Relaxed structures: Ni2PI

Biaxial strain was applied to Ni2PI in the (001) plane. Positive strain is tensile. Indices refer to the conventional cell of the ordered crystal (Cm). The atoms and the rest of the lattice relaxed, so that the only stress is the imposed one.

Ni2PI (Cm), +1.2% biaxial strain in the (001) plane, relaxed in PBE (VASP):
{"group": "Cm", "cell": {"a": 6.6, "b": 3.759, "c": 6.047, "beta": 99.32}, "sites": [["I", "2a", 0.1662, 0, 0.5203], ["Ni", "2a", 0.1263, 0, 0.0975], ["Ni", "2a", 0.2599, 0.5, 0.8768], ["P", "2a", 0.4476, 0, 0.0054]]}

Ni2PI (Cm), +2.4% biaxial strain in the (001) plane, relaxed in PBE (VASP):
{"group": "Cm", "cell": {"a": 6.678, "b": 3.803, "c": 5.988, "beta": 99.62}, "sites": [["I", "2a", 0.1669, 0, 0.5223], ["Ni", "2a", 0.1255, 0, 0.0939], ["Ni", "2a", 0.2597, 0.5, 0.8782], ["P", "2a", 0.448, 0, 0.0056]]}

Ni2PI (Cm), +3.6% biaxial strain in the (001) plane, relaxed in PBE (VASP):
{"group": "Cm", "cell": {"a": 6.756, "b": 3.848, "c": 5.928, "beta": 99.94}, "sites": [["I", "2a", 0.1674, 0, 0.5245], ["Ni", "2a", 0.1246, 0, 0.09], ["Ni", "2a", 0.2594, 0.5, 0.8798], ["P", "2a", 0.4486, 0, 0.0056]]}

Ni2PI (Cm), +3.6% biaxial strain in the (001) plane, other dimensions held, relaxed in PBE (VASP):
{"group": "Cm", "cell": {"a": 6.757, "b": 3.848, "c": 6.119, "beta": 99.34}, "sites": [["I", "2a", 0.1735, 0, 0.5173], ["Ni", "2a", 0.1224, 0, 0.0929], ["Ni", "2a", 0.2591, 0.5, 0.8868], ["P", "2a", 0.445, 0, 0.0029]]}
